Hexagonal Zr3RuFe from first principles

The starting structure is that of Er3Ru2 (P63/m), with the Ru on one of its sites replaced by Fe, and Er replaced by Zr.

VASP relaxed the atoms and the lattice in PBE, with PBE PAW potentials (Fe_pv, Zr_sv, Ru_pv), a 520 eV cutoff, Gaussian smearing of 0.1 eV and 5×5×6 k-points along the computed cell's own vectors. The spins are collinear and spin–orbit coupling is left out, so no moment has an orbital part. An atom's moment is the part within a sphere round it, so the atoms' moments needn't add up to the cell's.

Computing times, on virtual CPUs of a shared server
Method | k-points | Work | Runs | Total CPU time
PBE (VASP) | 5×5×6 | 1 cell of 10 atoms, relaxed | 6 | 5.1 h
A total includes any relaxation, mostly from another method's geometry, and further runs for band edges, spin states, other properties or references, whose cells and meshes can differ.

The PBE formation energy is against the pure elements, each relaxed by the same method, and has no fitted corrections. In a test on known compounds, such values lay typically 0.05 eV per atom from measured enthalpies, and over 0.18 in one case of ten. It doesn't show whether the crystal is stable against other compounds.

Net spin moment of the 10-atom cell: PBE gives 0.00 μB
Formation energy: PBE gives −0.001 eV/atom
Volume: PBE gives 19.56 Å³ per atom

In PBE the state given has no atom with a moment of 0.1 μB or more, and no gap or one of under 0.1 eV. Its spins started with sizes of 3 μB on Fe. The crystal was first relaxed from a start with parallel spins, and two other patterns of signs were then tried at that geometry. Both ended with much the same moments as the first. An order that wasn't tried may lie lower. The relaxation kept the symmetry of the atoms and their starting spins. Any distortions of under 0.02 Å were then averaged out.

The crystal is hexagonal (P63/m). Its 10-atom cell in JSON:
{"lattice_angstrom": [[6.8998, 0.0, 0.0], [-3.4499, 5.9754, 0.0], [0.0, 0.0, 4.7454]], "species": ["Fe", "Fe", "Zr", "Zr", "Zr", "Zr", "Zr", "Zr", "Ru", "Ru"], "fractional": [[0.6667, 0.3333, 0.75], [0.3333, 0.6667, 0.25], [0.6808, 0.6123, 0.25], [0.6123, 0.9315, 0.75], [0.9315, 0.3192, 0.25], [0.0685, 0.6808, 0.75], [0.3192, 0.3877, 0.75], [0.3877, 0.0685, 0.25], [0.0, 0.0, 0.5], [0.0, 0.0, 0.0]]}

Spin moments in μB, in the same order of atoms:
PBE: 0.00 0.00 0.00 0.00 0.00 0.00 0.00 0.00 0.00 0.00